Relaxed structures: AlBP2

Hydrostatic pressure was applied to AlBP2. The atoms and the lattice relaxed at each pressure.

AlBP2 (R3m), relaxed in WC (ABINIT):
{"group": "R3m", "cell": {"a": 3.509, "c": 17.858}, "sites": [["Al", "3a", 0, 0, 0.9982], ["B", "3a", 0, 0, 0.4982], ["P", "3a", 0, 0, 0.3882], ["P", "3a", 0, 0, 0.8654]]}

AlBP2 (R3m), relaxed in mBEEF (VASP):
{"group": "R3m", "cell": {"a": 3.516, "c": 17.776}, "sites": [["Al", "3a", 0, 0, 0.0012], ["B", "3a", 0, 0, 0.502], ["P", "3a", 0, 0, 0.1341], ["P", "3a", 0, 0, 0.6126]]}

AlBP2 (R3m), at 2 GPa, relaxed in r2SCAN (VASP):
{"group": "R3m", "cell": {"a": 3.502, "c": 17.754}, "sites": [["Al", "3a", 0, 0, 0.0016], ["B", "3a", 0, 0, 0.5019], ["P", "3a", 0, 0, 0.1341], ["P", "3a", 0, 0, 0.6125]]}

AlBP2 (R3m), at 2 GPa, relaxed in PBEsol (VASP):
{"group": "R3m", "cell": {"a": 3.481, "c": 17.781}, "sites": [["Al", "3a", 0, 0, 0.9978], ["B", "3a", 0, 0, 0.4985], ["P", "3a", 0, 0, 0.3884], ["P", "3a", 0, 0, 0.8653]]}

AlBP2 (R3m), at 2 GPa, relaxed in WC (ABINIT):
{"group": "R3m", "cell": {"a": 3.485, "c": 17.783}, "sites": [["Al", "3a", 0, 0, 0.9979], ["B", "3a", 0, 0, 0.4984], ["P", "3a", 0, 0, 0.3883], ["P", "3a", 0, 0, 0.8654]]}

AlBP2 (R3m), at 2 GPa, relaxed in mBEEF (VASP):
{"group": "R3m", "cell": {"a": 3.492, "c": 17.702}, "sites": [["Al", "3a", 0, 0, 0.0015], ["B", "3a", 0, 0, 0.5019], ["P", "3a", 0, 0, 0.1342], ["P", "3a", 0, 0, 0.6125]]}

AlBP2 (R3m), at 4 GPa, relaxed in r2SCAN (VASP):
{"group": "R3m", "cell": {"a": 3.48, "c": 17.685}, "sites": [["Al", "3a", 0, 0, 0.0019], ["B", "3a", 0, 0, 0.5017], ["P", "3a", 0, 0, 0.1342], ["P", "3a", 0, 0, 0.6123]]}

AlBP2 (R3m), at 4 GPa, relaxed in PBEsol (VASP):
{"group": "R3m", "cell": {"a": 3.458, "c": 17.712}, "sites": [["Al", "3a", 0, 0, 0.9975], ["B", "3a", 0, 0, 0.4986], ["P", "3a", 0, 0, 0.3886], ["P", "3a", 0, 0, 0.8653]]}

AlBP2 (R3m), at 4 GPa, relaxed in WC (ABINIT):
{"group": "R3m", "cell": {"a": 3.462, "c": 17.713}, "sites": [["Al", "3a", 0, 0, 0.0024], ["B", "3a", 0, 0, 0.5014], ["P", "3a", 0, 0, 0.1347], ["P", "3a", 0, 0, 0.6115]]}

AlBP2 (R3m), at 4 GPa, relaxed in mBEEF (VASP):
{"group": "R3m", "cell": {"a": 3.47, "c": 17.632}, "sites": [["Al", "3a", 0, 0, 0.0018], ["B", "3a", 0, 0, 0.5017], ["P", "3a", 0, 0, 0.1342], ["P", "3a", 0, 0, 0.6123]]}

AlBP2 (R3m), at 6 GPa, relaxed in r2SCAN (VASP):
{"group": "R3m", "cell": {"a": 3.459, "c": 17.62}, "sites": [["Al", "3a", 0, 0, 0.0021], ["B", "3a", 0, 0, 0.5015], ["P", "3a", 0, 0, 0.1342], ["P", "3a", 0, 0, 0.6121]]}

AlBP2 (R3m), at 6 GPa, relaxed in PBEsol (VASP):
{"group": "R3m", "cell": {"a": 3.437, "c": 17.648}, "sites": [["Al", "3a", 0, 0, 0.9972], ["B", "3a", 0, 0, 0.4988], ["P", "3a", 0, 0, 0.3888], ["P", "3a", 0, 0, 0.8652]]}

AlBP2 (R3m), at 6 GPa, relaxed in WC (ABINIT):
{"group": "R3m", "cell": {"a": 3.441, "c": 17.649}, "sites": [["Al", "3a", 0, 0, 0.0027], ["B", "3a", 0, 0, 0.5012], ["P", "3a", 0, 0, 0.1347], ["P", "3a", 0, 0, 0.6113]]}

AlBP2 (R3m), at 6 GPa, relaxed in mBEEF (VASP):
{"group": "R3m", "cell": {"a": 3.45, "c": 17.568}, "sites": [["Al", "3a", 0, 0, 0.998], ["B", "3a", 0, 0, 0.4985], ["P", "3a", 0, 0, 0.3879], ["P", "3a", 0, 0, 0.8657]]}

AlBP2 (R3m), at 8 GPa, relaxed in r2SCAN (VASP):
{"group": "R3m", "cell": {"a": 3.439, "c": 17.559}, "sites": [["Al", "3a", 0, 0, 0.9976], ["B", "3a", 0, 0, 0.4986], ["P", "3a", 0, 0, 0.388], ["P", "3a", 0, 0, 0.8657]]}

AlBP2 (R3m), at 8 GPa, relaxed in PBEsol (VASP):
{"group": "R3m", "cell": {"a": 3.415, "c": 17.596}, "sites": [["Al", "3a", 0, 0, 0.9969], ["B", "3a", 0, 0, 0.499], ["P", "3a", 0, 0, 0.389], ["P", "3a", 0, 0, 0.8651]]}

AlBP2 (R3m), at 8 GPa, relaxed in WC (ABINIT):
{"group": "R3m", "cell": {"a": 3.421, "c": 17.588}, "sites": [["Al", "3a", 0, 0, 0.003], ["B", "3a", 0, 0, 0.5011], ["P", "3a", 0, 0, 0.1348], ["P", "3a", 0, 0, 0.6112]]}

AlBP2 (R3m), at 8 GPa, relaxed in mBEEF (VASP):
{"group": "R3m", "cell": {"a": 3.431, "c": 17.508}, "sites": [["Al", "3a", 0, 0, 0.9977], ["B", "3a", 0, 0, 0.4986], ["P", "3a", 0, 0, 0.388], ["P", "3a", 0, 0, 0.8656]]}
